Relaxed structures: Li2TaNbO6

One point defect at a time was put into Li2TaNbO6: Nb-on-Li antisite (site 1 of 2); Nb vacancy. The perfect cell has 40 atoms. Its lattice was held, and the atoms relaxed.

A neutral Nb-on-Li antisite (site 1 of 2) in Li2TaNbO6 (R3), 40-atom cell, relaxed in PBE (Quantum ESPRESSO):
40
Lattice="5.1843 -2.9931 4.6493 5.1843 2.9931 -4.6493 0 5.9863 4.6493" pbc="T T T"
Nb 5.194 2.989 -4.619
Ta 2.588 1.514 -2.294
Ta 7.741 1.615 -2.219
Ta 5.123 5.833 -2.135
Li 5.222 3.007 -1.524
O 4.155 1.322 -0.967
O 7.224 2.929 -0.889
O 4.232 4.707 -0.883
Nb 5.176 0.05 -0.009
Li 7.834 1.563 0.733
Li 2.566 1.49 0.838
Li 5.131 6.008 0.792
O 5.878 1.447 1.284
O 6.18 4.383 1.331
O 3.629 -0.159 1.411
O 8.738 -0.161 1.419
O 3.535 3.184 1.375
O 8.747 3.203 1.448
O 3.173 5.944 1.434
O 6.121 7.696 1.445
O 0.656 1.423 1.471
Ta 5.238 3.014 2.2
Li 5.15 -0.062 3.006
Li 2.558 4.49 3.053
Li 7.834 4.544 3.071
O 4.392 1.638 3.599
O 6.802 2.929 3.594
O 7.049 -0.043 3.709
O 1.665 2.831 3.73
O 6.8 6.171 3.696
O 4.187 -1.677 3.779
O 4.501 4.39 3.757
O 9.743 4.424 3.819
O 1.653 6.22 3.763
Nb 7.608 1.463 4.743
Nb 2.71 1.613 4.78
Nb 5.215 2.792 5.085
O 6.078 4.573 5.988
O 6.117 1.374 6.233
O 3.342 2.978 6.217
